Relaxed structures: CuGaO2

The amount of Cr in CuGaO2 was varied, by putting it in place of one Cu atom in cells of 28 and 16 atoms. In each cell the atoms and the lattice relaxed.

Cr substituting for Cu in CuGaO2 (R-3m), 14.3% Cr, spin-polarized, relaxed in r2SCAN:
{"group": "R-3", "cell": {"a": 7.851, "c": 17.298}, "sites": [["Cr", "3a", 0, 0, 0], ["Cu", "18f", 0.0511, 0.2444, 0.6661], ["Ga", "3b", 0, 0, 0.5], ["Ga", "18f", 0.0477, 0.2382, 0.1689], ["O", "6c", 0, 0, 0.1134], ["O", "18f", 0.0481, 0.2384, 0.5585], ["O", "18f", 0.0486, 0.2416, 0.7735]]}

Cr substituting for Cu in CuGaO2 (R-3m), 14.3% Cr, spin-polarized, relaxed in PBEsol:
{"group": "R-3", "cell": {"a": 7.86, "c": 17.254}, "sites": [["Cr", "3a", 0, 0, 0], ["Cu", "18f", 0.0526, 0.8059, 0.6661], ["Ga", "3b", 0, 0, 0.5], ["Ga", "18f", 0.0477, 0.8095, 0.1689], ["O", "6c", 0, 0, 0.1127], ["O", "18f", 0.0485, 0.8099, 0.5589], ["O", "18f", 0.0487, 0.8071, 0.7732]]}

Cr substituting for Cu in CuGaO2 (R-3m), 25% Cr, spin-polarized, relaxed in r2SCAN:
{"group": "R-3m", "cell": {"a": 5.935, "c": 17.422}, "sites": [["Cr", "3a", 0, 0, 0], ["Cu", "9e", 0, 0.5, 0], ["Ga", "3b", 0, 0, 0.5], ["Ga", "9d", 0, 0.5, 0.5], ["O", "6c", 0, 0, 0.1121], ["O", "18h", 0.0019, 0.5009, 0.1075]]}

Cr substituting for Cu in CuGaO2 (R-3m), 25% Cr, spin-polarized, relaxed in PBEsol:
{"group": "R-3m", "cell": {"a": 5.941, "c": 17.378}, "sites": [["Cr", "3a", 0, 0, 0], ["Cu", "9e", 0, 0.5, 0], ["Ga", "3b", 0, 0, 0.5], ["Ga", "9d", 0, 0.5, 0.5], ["O", "6c", 0, 0, 0.1113], ["O", "18h", 0.0016, 0.5008, 0.1071]]}
